Ti5AlC2 (P-6m2)

Ti5AlC2 was derived from Zr5AlC2 (P-6m2; itself made from Nb2AlC by substitution) by replacing Zr by Ti.

Structure relaxed by r2SCAN in our DFT code. Relaxed separately: PBEsol (our DFT code).

Computing times, on virtual CPUs of a shared Intel Xeon server
Method | k-points | One run
r2SCAN (our DFT code) | 14×14×3 | 1.8 min on 1 CPU
PBEsol (our DFT code) | 14×14×3 | 57 s on 1 CPU
OFR2 (VASP) | 14×14×3 | not given
SCAN (VASP) | 14×14×3 | not given
HSE06 (our DFT code) | 11×11×3 | 1.7 min on 4 CPUs
HSE12s (our DFT code) | 11×11×3 | 1.9 min on 4 CPUs
PBEsol+DMFT (w2dynamics) | 16×16×4 | not given
One run is the wall time to compute the 8-atom cell from scratch, at fixed geometry with those k-points, plus any analysis of its bands, orbitals and charges, which differs between methods. DMFT's k-points and times are for primitive cells, which can have fewer atoms, and one run covers its bands and all the iterations of its loop.

The formation energy's elemental references include diamond-cubic C. The resistivity is only the part that phonons cause in a perfect, ordered crystal, by the Boltzmann equation with harmonic phonons and no thermal expansion. In tests, half of 74 compounds measured 1.1 to 2 times r2SCAN's value, or 1.2 to 2.1 times PBEsol's, in part from their defects. A quarter measured more, carbides often several times as much, and a few about a third less than was computed. The mean over directions is the inverse of the mean conductivity, and is near a polycrystal's value.

The crystal is hexagonal (P-6m2). Its primitive cell in JSON:
{"lattice_angstrom": [[3.0339, 0.0, 0.0], [-1.5169, 2.6274, 0.0], [0.0, 0.0, 14.075]], "species": ["C", "C", "Al", "Ti", "Ti", "Ti", "Ti", "Ti"], "fractional": [[0.0, 0.0, 0.7564], [0.0, 0.0, 0.2436], [0.6667, 0.3333, 0.0], [0.3333, 0.6667, 0.5], [0.3333, 0.6667, 0.8366], [0.6667, 0.3333, 0.3304], [0.6667, 0.3333, 0.6696], [0.3333, 0.6667, 0.1634]]}

Property | Method and value
Formation energy (eV/atom) | r2SCAN gives −0.686, PBEsol gives −0.625
Volume per atom (Å³) | r2SCAN gives 14.02, PBEsol gives 13.70
Resistivity from phonons at 300 K (mean over directions), in μΩ cm | PBEsol gives 30.7
Bulk modulus (GPa) | PBEsol gives 144

It has no band gap in r2SCAN, and the states at the Fermi level are mainly Ti d. It has none in HSE06 or HSE12s either. Dynamical mean-field theory (PBEsol+DMFT in w2dynamics; U = 3.7 eV and J = 0.57 eV on Ti d) describes the paramagnet at 600 K. Such results depend on U and J. The paramagnet is a Fermi liquid. It has a mass enhancement of 1.1 and no large unscreened d moment.

At 0 K, r2SCAN finds no imaginary vibration in a supercell of 400 atoms.